Crystal record: In8Ga (I4/mmm)

This crystal was built from Mg8Ga (I4/mmm) by replacing Mg by In.

How was it computed?
VASP relaxed the cell in r2SCAN, with PBE PAW potentials (Ga_d, In_d), a 450 eV cutoff, Gaussian smearing of 0.1 eV. A copy was also relaxed with PBEsol (VASP) and the machine-learned potential MACE-MPA-0.

Computing times, on virtual CPUs of a shared Intel Xeon server
Method | k-points | One run
r2SCAN (VASP) | 8×8×8 | not given
r2SCAN (GPAW) | 8×8×8 | 5.1 min on 8 CPUs
PBEsol (VASP) | 8×8×8 | not given
MS-PBEl (VASP) | 8×8×8 | not given
MACE-MPA-0 | n/a | under 1 s on 1 CPU
One run is the wall time to compute the 9-atom cell from scratch, at fixed geometry with those k-points, plus any analysis of its bands, orbitals and charges, which differs between methods.

The density of states is a broadened average over interpolated bands, and can be 20% or more from the value at the Fermi level itself.

Where are the atoms?
data_In8Ga
_symmetry_space_group_name_H-M 'I4/mmm'
_symmetry_Int_Tables_number 139
_cell_length_a 9.599
_cell_length_b 9.599
_cell_length_c 4.972
_cell_angle_alpha 90
_cell_angle_beta 90
_cell_angle_gamma 90
loop_
_atom_site_label
_atom_site_fract_x
_atom_site_fract_y
_atom_site_fract_z
In1 0.3358 0.3358 0
In2 0 0.3278 0
Ga1 0 0 0

What does the calculation predict?
Property | Method and value
Formation energy (eV/atom) | r2SCAN gives 0.027, PBEsol gives 0.011, MACE-MPA-0 gives 0.009
Volume per atom (Å³) | r2SCAN gives 25.45, PBEsol gives 24.76, MACE-MPA-0 gives 26.23
Bulk modulus (GPa) | MACE-MPA-0 gives 33
Density of states within 0.4 eV of E_F (states/eV per atom) | r2SCAN gives 0.38, PBEsol gives 0.40

It has no band gap in r2SCAN, and the states at the Fermi level are mainly In p and In s.

What is known of its stability?
At 0 K, MACE-MPA-0 finds no imaginary vibration in a supercell of 72 atoms. In r2SCAN it is unstable against its elements.